Relaxed structures: KLaTiO4

In KLaTiO4, every K atom was replaced by Na, Rb or Ag. Each began in the structure of KLaTiO4, and the atoms and the lattice relaxed within its symmetry.

RbLaTiO4 (I4mm), held on the lattice of KLaTiO4, relaxed in PBEsol (VASP):
{"group": "I4mm", "cell": {"a": 3.844, "c": 12.669}, "sites": [["La", "2a", 0, 0, 0.3581], ["O", "2a", 0, 0, 0.1584], ["O", "2a", 0, 0, 0.8466], ["O", "4b", 0, 0.5, 0.4876], ["Rb", "2a", 0, 0, 0.6495], ["Ti", "2a", 0, 0, 0.0123]]}
